Relaxed structures: TaSi3C4

A uniaxial stress strained TaSi3C4 along [11-20]. Positive strain is tensile. Indices refer to the conventional cell of the ordered crystal (P3m1). The atoms and the rest of the lattice relaxed, so that the only stress is the imposed one.

TaSi3C4 (P3m1), -3% uniaxial strain along [11-20], relaxed in r2SCAN (VASP):
{"group": "Cm", "cell": {"a": 5.465, "b": 3.044, "c": 21.234, "beta": 90.8}, "sites": [["C", "2a", 0.0075, 0, 0.7445], ["C", "2a", 0.0209, 0, 0.9805], ["C", "2a", 0.1729, 0.5, 0.6258], ["C", "2a", 0.173, 0.5, 0.1266], ["C", "2a", 0.3156, 0, 0.3889], ["C", "2a", 0.342, 0, 0.8625], ["C", "2a", 0.4793, 0.5, 0.2716], ["C", "2a", 0.4946, 0.5, 0.5077], ["Si", "2a", 0.0018, 0, 0.597], ["Si", "2a", 0.01, 0, 0.834], ["Si", "2a", 0.1753, 0.5, 0.7154], ["Si", "2a", 0.3236, 0, 0.4785], ["Si", "2a", 0.3488, 0, 0.9527], ["Si", "2a", 0.4833, 0.5, 0.3601], ["Ta", "2a", 0.1514, 0.5, 0.2239], ["Ta", "2a", 0.4999, 0.5, 0.0822]]}

TaSi3C4 (P3m1), -3% uniaxial strain along [11-20], relaxed in PBE (VASP):
{"group": "Cm", "cell": {"a": 5.488, "b": 3.057, "c": 21.349, "beta": 91.1}, "sites": [["C", "2a", 0.0102, 0, 0.7446], ["C", "2a", 0.0282, 0, 0.9807], ["C", "2a", 0.1733, 0.5, 0.6259], ["C", "2a", 0.1741, 0.5, 0.1265], ["C", "2a", 0.3113, 0, 0.389], ["C", "2a", 0.3471, 0, 0.8626], ["C", "2a", 0.4716, 0.5, 0.2716], ["C", "2a", 0.4927, 0.5, 0.5077], ["Si", "2a", 0.0016, 0, 0.597], ["Si", "2a", 0.0145, 0, 0.834], ["Si", "2a", 0.1775, 0.5, 0.7155], ["Si", "2a", 0.3211, 0, 0.4785], ["Si", "2a", 0.3552, 0, 0.9527], ["Si", "2a", 0.4786, 0.5, 0.3601], ["Ta", "2a", 0.1431, 0.5, 0.2236], ["Ta", "2a", 0.4999, 0.5, 0.082]]}

TaSi3C4 (P3m1), -1.5% uniaxial strain along [11-20], relaxed in r2SCAN (VASP):
{"group": "Cm", "cell": {"a": 5.451, "b": 3.091, "c": 21.189, "beta": 90.38}, "sites": [["C", "2a", 0.0035, 0, 0.7446], ["C", "2a", 0.0099, 0, 0.9807], ["C", "2a", 0.1696, 0.5, 0.6257], ["C", "2a", 0.1703, 0.5, 0.1261], ["C", "2a", 0.3245, 0, 0.3886], ["C", "2a", 0.3372, 0, 0.8627], ["C", "2a", 0.4903, 0.5, 0.271], ["C", "2a", 0.4972, 0.5, 0.5075], ["Si", "2a", 0.0008, 0, 0.5971], ["Si", "2a", 0.0046, 0, 0.8343], ["Si", "2a", 0.1707, 0.5, 0.7156], ["Si", "2a", 0.3285, 0, 0.4785], ["Si", "2a", 0.3406, 0, 0.9531], ["Si", "2a", 0.4916, 0.5, 0.3599], ["Ta", "2a", 0.0004, 0, 0.0827], ["Ta", "2a", 0.1602, 0.5, 0.2239]]}

TaSi3C4 (P3m1), -1.5% uniaxial strain along [11-20], relaxed in PBE (VASP):
{"group": "Cm", "cell": {"a": 5.476, "b": 3.105, "c": 21.3, "beta": 90.45}, "sites": [["C", "2a", 0.0042, 0, 0.7447], ["C", "2a", 0.0116, 0, 0.9809], ["C", "2a", 0.1699, 0.5, 0.6258], ["C", "2a", 0.1702, 0.5, 0.1258], ["C", "2a", 0.3236, 0, 0.3886], ["C", "2a", 0.3384, 0, 0.8628], ["C", "2a", 0.4886, 0.5, 0.271], ["C", "2a", 0.4969, 0.5, 0.5075], ["Si", "2a", 0.0009, 0, 0.5971], ["Si", "2a", 0.0057, 0, 0.8344], ["Si", "2a", 0.1713, 0.5, 0.7157], ["Si", "2a", 0.328, 0, 0.4785], ["Si", "2a", 0.342, 0, 0.9532], ["Si", "2a", 0.4907, 0.5, 0.3599], ["Ta", "2a", 0.158, 0.5, 0.2237], ["Ta", "2a", 0.5, 0.5, 0.0826]]}

TaSi3C4 (P3m1), +1.5% uniaxial strain along [11-20], relaxed in r2SCAN (VASP):
{"group": "Cm", "cell": {"a": 5.419, "b": 3.185, "c": 21.096, "beta": 90.17}, "sites": [["C", "2a", 0.0017, 0, 0.7447], ["C", "2a", 0.0048, 0, 0.9813], ["C", "2a", 0.1611, 0.5, 0.3879], ["C", "2a", 0.167, 0.5, 0.8631], ["C", "2a", 0.3358, 0, 0.1253], ["C", "2a", 0.3362, 0, 0.6255], ["C", "2a", 0.4958, 0.5, 0.2699], ["C", "2a", 0.4987, 0.5, 0.507], ["Si", "2a", 0.0012, 0, 0.5972], ["Si", "2a", 0.0014, 0, 0.8349], ["Si", "2a", 0.1638, 0.5, 0.4782], ["Si", "2a", 0.1695, 0.5, 0.954], ["Si", "2a", 0.3359, 0, 0.716], ["Si", "2a", 0.4952, 0.5, 0.3594], ["Ta", "2a", 0.332, 0, 0.2239], ["Ta", "2a", 0.4998, 0.5, 0.0837]]}

TaSi3C4 (P3m1), +1.5% uniaxial strain along [11-20], relaxed in PBE (VASP):
{"group": "Cm", "cell": {"a": 5.443, "b": 3.199, "c": 21.202, "beta": 90.14}, "sites": [["C", "2a", 0.0014, 0, 0.7448], ["C", "2a", 0.004, 0, 0.9814], ["C", "2a", 0.1617, 0.5, 0.3879], ["C", "2a", 0.1664, 0.5, 0.8632], ["C", "2a", 0.3352, 0, 0.125], ["C", "2a", 0.3363, 0, 0.6256], ["C", "2a", 0.4969, 0.5, 0.2699], ["C", "2a", 0.4991, 0.5, 0.5071], ["Si", "2a", 0.0009, 0, 0.835], ["Si", "2a", 0.0014, 0, 0.5972], ["Si", "2a", 0.1642, 0.5, 0.4783], ["Si", "2a", 0.1686, 0.5, 0.9541], ["Si", "2a", 0.3358, 0, 0.716], ["Si", "2a", 0.496, 0.5, 0.3594], ["Ta", "2a", 0.3329, 0, 0.2236], ["Ta", "2a", 0.4991, 0.5, 0.0836]]}

TaSi3C4 (P3m1), +3% uniaxial strain along [11-20], relaxed in r2SCAN (VASP):
{"group": "Cm", "cell": {"a": 5.403, "b": 3.232, "c": 21.047, "beta": 90.27}, "sites": [["C", "2a", 0.0029, 0, 0.7448], ["C", "2a", 0.0079, 0, 0.9816], ["C", "2a", 0.1568, 0.5, 0.3875], ["C", "2a", 0.1661, 0.5, 0.8633], ["C", "2a", 0.3382, 0, 0.1249], ["C", "2a", 0.339, 0, 0.6255], ["C", "2a", 0.4932, 0.5, 0.2693], ["C", "2a", 0.498, 0.5, 0.5068], ["Si", "2a", 0.0015, 0, 0.8353], ["Si", "2a", 0.0026, 0, 0.5972], ["Si", "2a", 0.1617, 0.5, 0.4781], ["Si", "2a", 0.1708, 0.5, 0.9544], ["Si", "2a", 0.338, 0, 0.7161], ["Si", "2a", 0.4919, 0.5, 0.3591], ["Ta", "2a", 0.3317, 0, 0.2239], ["Ta", "2a", 0.4995, 0.5, 0.0842]]}

TaSi3C4 (P3m1), +3% uniaxial strain along [11-20], relaxed in PBE (VASP):
{"group": "Cm", "cell": {"a": 5.427, "b": 3.247, "c": 21.148, "beta": 90.25}, "sites": [["C", "2a", 0.0027, 0, 0.7449], ["C", "2a", 0.0074, 0, 0.9817], ["C", "2a", 0.1571, 0.5, 0.3875], ["C", "2a", 0.1657, 0.5, 0.8634], ["C", "2a", 0.3379, 0, 0.1246], ["C", "2a", 0.3392, 0, 0.6255], ["C", "2a", 0.4939, 0.5, 0.2692], ["C", "2a", 0.4983, 0.5, 0.5069], ["Si", "2a", 0.0013, 0, 0.8354], ["Si", "2a", 0.0027, 0, 0.5973], ["Si", "2a", 0.162, 0.5, 0.4781], ["Si", "2a", 0.1702, 0.5, 0.9545], ["Si", "2a", 0.338, 0, 0.7162], ["Si", "2a", 0.4923, 0.5, 0.359], ["Ta", "2a", 0.3322, 0, 0.2236], ["Ta", "2a", 0.499, 0.5, 0.0841]]}

TaSi3C4 (P3m1), +3% uniaxial strain along [11-20], other dimensions held, relaxed in r2SCAN (VASP):
{"group": "Cm", "cell": {"a": 5.435, "b": 3.232, "c": 21.143, "beta": 90.0}, "sites": [["C", "2a", 0.0013, 0, 0.7449], ["C", "2a", 0.0035, 0, 0.9818], ["C", "2a", 0.1605, 0.5, 0.3874], ["C", "2a", 0.1643, 0.5, 0.8634], ["C", "2a", 0.3367, 0, 0.1249], ["C", "2a", 0.3377, 0, 0.6255], ["C", "2a", 0.4971, 0.5, 0.2691], ["C", "2a", 0.4992, 0.5, 0.5068], ["Si", "2a", 0.0023, 0, 0.5971], ["Si", "2a", 0.1639, 0.5, 0.478], ["Si", "2a", 0.1677, 0.5, 0.9545], ["Si", "2a", 0.3363, 0, 0.7161], ["Si", "2a", 0.4955, 0.5, 0.3589], ["Si", "2a", 0.4995, 0.5, 0.8353], ["Ta", "2a", 0.3352, 0, 0.2238], ["Ta", "2a", 0.4995, 0.5, 0.0844]]}

TaSi3C4 (P3m1), +3% uniaxial strain along [11-20], other dimensions held, relaxed in PBE (VASP):
{"group": "Cm", "cell": {"a": 5.46, "b": 3.247, "c": 21.252, "beta": 90.0}, "sites": [["C", "2a", 0.0011, 0, 0.745], ["C", "2a", 0.0031, 0, 0.982], ["C", "2a", 0.1608, 0.5, 0.3874], ["C", "2a", 0.164, 0.5, 0.8635], ["C", "2a", 0.3365, 0, 0.1246], ["C", "2a", 0.3379, 0, 0.6255], ["C", "2a", 0.4975, 0.5, 0.2691], ["C", "2a", 0.4995, 0.5, 0.5068], ["Si", "2a", 0.0024, 0, 0.5972], ["Si", "2a", 0.1641, 0.5, 0.478], ["Si", "2a", 0.1672, 0.5, 0.9546], ["Si", "2a", 0.3363, 0, 0.7162], ["Si", "2a", 0.4959, 0.5, 0.3589], ["Si", "2a", 0.4994, 0.5, 0.8354], ["Ta", "2a", 0.3353, 0, 0.2236], ["Ta", "2a", 0.4991, 0.5, 0.0843]]}
